Crystal record: Sr3NiAu (C2/m)

The starting structure is a calculated one from the Alexandria database (agm005899078).

How was it computed?
We optimised the atoms and lattice with plane-wave r2SCAN in our DFT code, keeping the symmetry. We then ran the hybrid HSE06 (our DFT code) on the result. For comparison we relaxed it with PBEsol (our DFT code) and the machine-learned potential PET-OMat-S.

Computing times, on virtual CPUs of a shared AMD EPYC server
Method | k-points | One run
r2SCAN (our DFT code) | 8×8×4 | 2.8 min on 4 CPUs
r2SCAN (VASP) | 8×8×4 | not given
PBEsol (our DFT code) | 8×8×4 | 82 s on 2 CPUs
r2SCAN+rVV10 (our DFT code) | 8×8×4 | 75 s on 2 CPUs
HSE06 (our DFT code) | 8×8×4 | 4.3 min on 16 CPUs
PET-OMat-S | n/a | under 1 s on 1 CPU
One run is the wall time to compute the 10-atom cell from scratch, at fixed geometry with those k-points, plus any analysis of its bands, orbitals and charges, which differs between methods.

The properties listed below are for a state with no moment on Ni. HSE06 tends to make a metal's bands too wide and its moments too large, so a GGA is often nearer to measurement. The density of states is a broadened average over interpolated bands, and can be 20% or more from the value at the Fermi level itself.

What does the calculation predict?
Formation energy (eV/atom): r2SCAN gives −0.309, PBEsol gives −0.280, PET-OMat-S gives −0.333
Volume per atom (Å³): r2SCAN gives 34.85, PBEsol gives 32.67, PET-OMat-S gives 34.29
Bulk modulus (GPa): PBEsol gives 18, PET-OMat-S gives 18
Density of states at E_F (states/eV per atom): r2SCAN gives 0.87, HSE06 gives 0.70, PBEsol gives 0.92
Shear modulus (GPa): PBEsol gives 11, PET-OMat-S gives 12
Debye temperature from elasticity (K): PBEsol gives 152, PET-OMat-S gives 156

It has no band gap in r2SCAN. It has none in HSE06 either.

What is known of its stability?
At 0 K, PBEsol finds no imaginary vibration at the zone centre.

Where are the atoms?
data_Sr3NiAu
_symmetry_space_group_name_H-M 'C2/m'
_symmetry_Int_Tables_number 12
_cell_length_a 18.19
_cell_length_b 4.139
_cell_length_c 9.41
_cell_angle_alpha 90
_cell_angle_beta 100.32
_cell_angle_gamma 90
loop_
_atom_site_label
_atom_site_fract_x
_atom_site_fract_y
_atom_site_fract_z
Ni1 0.2353 0 0.0301
Sr1 0.058 0 0.3448
Sr2 0.2184 0 0.7049
Sr3 0.3943 0 0.0417
Au1 0.4259 0 0.3898